Relaxed structures: CsB3H3

One point defect at a time was put into CsB3H3: H vacancy; Cs vacancy; Cs interstitial. The perfect cell has 28 atoms. Its lattice was held, and the atoms relaxed.

CsB3H3 (Fm-3m), relaxed in r2SCAN (VASP):
{"group": "Fm-3m", "cell": {"a": 9.565}, "sites": [["B", "24e", 0, 0, 0.1275], ["Cs", "8c", 0.25, 0.25, 0.25], ["H", "24e", 0, 0, 0.2535]]}

A neutral H vacancy in CsB3H3 (Fm-3m), 28-atom cell, spin-polarized, relaxed in r2SCAN (VASP):
{"group": "P4mm", "cell": {"a": 6.763, "c": 9.565}, "sites": [["B", "1a", 0, 0, 0.1276], ["B", "1a", 0, 0, 0.8757], ["B", "1b", 0.5, 0.5, 0.3718], ["B", "1b", 0.5, 0.5, 0.6268], ["B", "4d", 0.1282, 0.1282, 0.0009], ["B", "4d", 0.3725, 0.3725, 0.4993], ["Cs", "2c", 0, 0.5, 0.2512], ["Cs", "2c", 0, 0.5, 0.7491], ["H", "1a", 0, 0, 0.2539], ["H", "1b", 0.5, 0.5, 0.2458], ["H", "1b", 0.5, 0.5, 0.7528], ["H", "4d", 0.2465, 0.2465, 0.4993], ["H", "4d", 0.2541, 0.2541, 0.0013]]}

A neutral H vacancy in CsB3H3 (Fm-3m), 28-atom cell, spin-polarized, relaxed in PBEsol (VASP):
{"group": "P4mm", "cell": {"a": 6.668, "c": 9.43}, "sites": [["B", "1a", 0, 0, 0.1293], ["B", "1a", 0, 0, 0.8739], ["B", "1b", 0.5, 0.5, 0.3696], ["B", "1b", 0.5, 0.5, 0.6284], ["B", "4d", 0.1302, 0.1302, 0.0009], ["B", "4d", 0.3706, 0.3706, 0.499], ["Cs", "2c", 0, 0.5, 0.2511], ["Cs", "2c", 0, 0.5, 0.7489], ["H", "1a", 0, 0, 0.2585], ["H", "1b", 0.5, 0.5, 0.2407], ["H", "1b", 0.5, 0.5, 0.7573], ["H", "4d", 0.2417, 0.2417, 0.499], ["H", "4d", 0.259, 0.259, 0.0012]]}

A neutral Cs vacancy in CsB3H3 (Fm-3m), 28-atom cell, spin-polarized, relaxed in r2SCAN (VASP):
{"group": "P-4m2", "cell": {"a": 6.763, "c": 9.565}, "sites": [["B", "2g", 0, 0.5, 0.1128], ["B", "2g", 0, 0.5, 0.3696], ["B", "8l", 0.1308, 0.3746, 0.241], ["Cs", "1a", 0, 0, 0], ["Cs", "1b", 0.5, 0.5, 0], ["Cs", "1c", 0.5, 0.5, 0.5], ["H", "2g", 0, 0.5, 0.4944], ["H", "2g", 0, 0.5, 0.9871], ["H", "8l", 0.2469, 0.2539, 0.7594]]}

A neutral Cs vacancy in CsB3H3 (Fm-3m), 28-atom cell, spin-polarized, relaxed in PBEsol (VASP):
{"group": "P-4m2", "cell": {"a": 6.668, "c": 9.43}, "sites": [["B", "2g", 0, 0.5, 0.1098], ["B", "2g", 0, 0.5, 0.3703], ["B", "8l", 0.1327, 0.3726, 0.2398], ["Cs", "1a", 0, 0, 0], ["Cs", "1b", 0.5, 0.5, 0], ["Cs", "1c", 0.5, 0.5, 0.5], ["H", "2g", 0, 0.5, 0.4981], ["H", "2g", 0, 0.5, 0.9812], ["H", "8l", 0.2419, 0.2586, 0.7602]]}

A neutral Cs interstitial in CsB3H3 (Fm-3m), 28-atom cell, spin-polarized, relaxed in r2SCAN (VASP):
{"group": "C2/m", "cell": {"a": 9.565, "b": 9.565, "c": 9.565, "beta": 90.0}, "sites": [["B", "4i", 0.1077, 0, 0.2147], ["B", "4i", 0.1389, 0.5, 0.7872], ["B", "4i", 0.2326, 0, 0.3404], ["B", "4i", 0.234, 0, 0.088], ["B", "8j", 0.2359, 0.1283, 0.2169], ["Cs", "2d", 0, 0.5, 0.5], ["Cs", "4g", 0, 0.2604, 0], ["Cs", "4h", 0, 0.1704, 0.5], ["H", "4i", 0.0132, 0.5, 0.7902], ["H", "4i", 0.0184, 0, 0.7836], ["H", "4i", 0.2303, 0, 0.4659], ["H", "4i", 0.2353, 0, 0.9625], ["H", "8j", 0.236, 0.2542, 0.2198]]}

A neutral Cs interstitial in CsB3H3 (Fm-3m), 28-atom cell, spin-polarized, relaxed in PBEsol (VASP):
{"group": "C2/m", "cell": {"a": 9.43, "b": 9.43, "c": 9.43, "beta": 90.0}, "sites": [["B", "4i", 0.1055, 0, 0.215], ["B", "4i", 0.1371, 0.5, 0.787], ["B", "4i", 0.2323, 0, 0.3428], ["B", "4i", 0.2341, 0, 0.0865], ["B", "8j", 0.2357, 0.1303, 0.2172], ["Cs", "2d", 0, 0.5, 0.5], ["Cs", "4g", 0, 0.2607, 0], ["Cs", "4h", 0, 0.1703, 0.5], ["H", "4i", 0.0085, 0.5, 0.7903], ["H", "4i", 0.0235, 0, 0.7839], ["H", "4i", 0.23, 0, 0.4712], ["H", "4i", 0.2356, 0, 0.958], ["H", "8j", 0.2358, 0.2591, 0.2199]]}
